NbW3Ru2C3 (P3m1)

This crystal was derived from NbW3Mo2C3 (P3m1; itself made from Mo2C by substitution) by replacing Mo by Ru.

Our DFT code relaxed the cell in r2SCAN, with our DFT code's soft PAW datasets, plane waves to 500 eV, Gaussian smearing of 0.1 eV. That geometry also served for the hybrid HSE06 (our DFT code). A copy was also relaxed with PBEsol (our DFT code) and the machine-learned potential PET-MAD-S 1.6.

Computing times, on virtual CPUs of a shared AMD EPYC server
Method | k-points | One run
r2SCAN (our DFT code) | 12×12×2 | 52 s on 1 CPU
PBEsol (our DFT code) | 12×12×2 | 29 s on 1 CPU
r2SCAN-L (VASP) | 12×12×2 | not given
revTPSS (VASP) | 12×12×2 | not given
HSE06 (our DFT code) | 11×11×2 | 57 s on 4 CPUs
PET-MAD-S 1.6 | n/a | under 1 s on 1 CPU
One run is the wall time to compute the 9-atom cell from scratch, at fixed geometry with those k-points, plus any analysis of its bands, orbitals and charges, which differs between methods.

The formation energy's elemental references include diamond-cubic C. HSE06 tends to make a metal's bands too wide and its moments too large, so a GGA is often nearer to measurement. The density of states is a broadened average over interpolated bands, and can be 20% or more from the value at the Fermi level itself.

Property | r2SCAN | HSE06 | PBEsol | PET-MAD-S 1.6
Formation energy (eV/atom) | 0.084 | n/a | 0.065 | 0.076
Volume per atom (Å³) | 12.53 | n/a | 12.33 | 12.49
Bulk modulus (GPa) | n/a | n/a | 288 | 268
Density of states at E_F (states/eV per atom) | 0.60 | 0.46 | 0.63 | n/a
Shear modulus (GPa) | n/a | n/a | 78 | 80
Debye temperature from elasticity (K) | n/a | n/a | 353 | 359
Highest phonon at Γ (cm⁻¹) | n/a | n/a | 648 | 623

It has no band gap in r2SCAN, and the states at the Fermi level are mainly W d and Ru d. It has none in HSE06 either.

At 0 K, PBEsol finds an imaginary vibration in a supercell of 450 atoms, which may only come from too few k-points. In r2SCAN it is unstable against its elements.

The crystal is trigonal (P3m1). Its primitive cell in POSCAR format:
NbW3Ru2C3
1.0
3.0941 0 0
-1.5471 2.6796 0
0 0 13.6026
C Nb Ru W
3 1 2 3
Direct
0.3333 0.6667 0.1526
0.3333 0.6667 0.5051
0.3333 0.6667 0.8328
0 0 0.2484
0.6667 0.3333 0.084
0.6667 0.3333 0.7555
0.6667 0.3333 0.4194
0 0 0.5896
0 0 0.9127